Crystal record: Rb3Fe2F7 (I4/mmm)

The starting structure is that of K3Co2F7 (I4/mmm), with Co replaced by Fe, and K replaced by Rb.

VASP relaxed the atoms and the lattice in PBE+U, with PBE PAW potentials (F, Fe_pv, Rb_sv), a 520 eV cutoff, Gaussian smearing of 0.05 eV, U = 5.3 eV on Fe d and 4×4×4 k-points along the computed cell's own vectors. r2SCAN was run once at that geometry, with no U, from the same starting spins. The spins are collinear and spin–orbit coupling is left out, so no moment has an orbital part. An atom's moment is the part within a sphere round it, so the atoms' moments needn't add up to the cell's. In a test, such moments on V to Ni lay typically 0.2 to 0.4 μB from measured ordered moments. In a test, a search of spin orders like the one below ended with antiparallel spins for three in four known antiferromagnets, and with parallel ones for seven in eight ferromagnets.

Computing times, on virtual CPUs of a shared server
Method | k-points | Work | Runs | Total CPU time
PBE+U (VASP) | 4×4×4 | 1 cell of 24 atoms, relaxed | 9 | 5.7 h
r2SCAN (VASP) | 4×4×4 | 1 cell of 24 atoms, fixed geometry | 1 | 2.5 h
A total includes any relaxation, mostly from another method's geometry, and further runs for band edges, spin states, other properties or references, whose cells and meshes can differ.

The PBE+U formation energy is against the pure elements, each relaxed by the same method but with no U on Fe. It includes the fitted corrections of Wang et al. (2021) that the Materials Project uses: −0.462 eV for each F and −2.256 eV for each Fe. In a test on known compounds, such values lay typically 0.05 eV per atom from measured enthalpies, and over 0.18 in one case of ten. It doesn't show whether the crystal is stable against other compounds.

The crystal is tetragonal (I4/mmm). Its 24-atom cell in JSON:
{"lattice_angstrom": [[4.3039, 4.3039, 0.0], [-4.3039, 4.3039, 0.0], [-2.1519, 2.1519, 11.0064]], "species": ["F", "F", "F", "F", "F", "F", "F", "F", "F", "F", "F", "F", "F", "F", "Fe", "Fe", "Fe", "Fe", "Rb", "Rb", "Rb", "Rb", "Rb", "Rb"], "fractional": [[0.75, 0.1563, 0.1874], [0.5, 0.6871, 0.6258], [0.75, 0.8437, 0.8126], [0.25, 0.8437, 0.8126], [0.0, 0.0, 0.0], [0.5, 0.3129, 0.3742], [0.25, 0.1563, 0.1874], [0.25, 0.6563, 0.1874], [0.0, 0.1871, 0.6258], [0.25, 0.3437, 0.8126], [0.75, 0.3437, 0.8126], [0.5, 0.5, 0.0], [0.0, 0.8129, 0.3742], [0.75, 0.6563, 0.1874], [0.5, 0.4054, 0.1891], [0.5, 0.5946, 0.8109], [0.0, 0.9054, 0.1891], [0.0, 0.0946, 0.8109], [0.5, 0.8168, 0.3663], [0.5, 0.0, 0.0], [0.5, 0.1832, 0.6337], [0.0, 0.3168, 0.3663], [0.0, 0.5, 0.0], [0.0, 0.6832, 0.6337]]}

Spin moments in μB, in the same order of atoms:
PBE+U: 0.00 −0.03 0.00 0.00 0.00 0.03 0.00 0.00 0.03 0.00 0.00 0.00 −0.03 0.00 3.77 −3.77 −3.77 3.77 0.00 0.00 0.00 0.00 0.00 0.00
r2SCAN: 0.00 −0.05 0.00 0.00 0.00 0.05 0.00 0.00 0.05 0.00 0.00 0.00 −0.05 0.00 3.67 −3.67 −3.67 3.67 0.00 0.00 0.00 0.00 0.00 0.00

Property | Method and value
Net spin moment of the 24-atom cell | PBE+U gives 0.00 μB, r2SCAN gives 0.00 μB
Formation energy | PBE+U gives −2.826 eV/atom
Volume | PBE+U gives 16.99 Å³ per atom

In PBE+U the state given has antiparallel spins that cancel, and a gap at the computed k-points. Its spins started with sizes of 5 μB on Fe. The cell was doubled to hold this order. The crystal was first relaxed from a start with parallel spins, and two other patterns of signs were then tried at that geometry. The lower lay 18 meV per atom of Fe below the first state, so it was relaxed in its turn and is the one given. The first had parallel spins, with a net moment of 16.00 μB for this cell. An order that wasn't tried may lie lower. The relaxation kept the symmetry of the atoms and their starting spins. Any distortions of under 0.02 Å were then averaged out.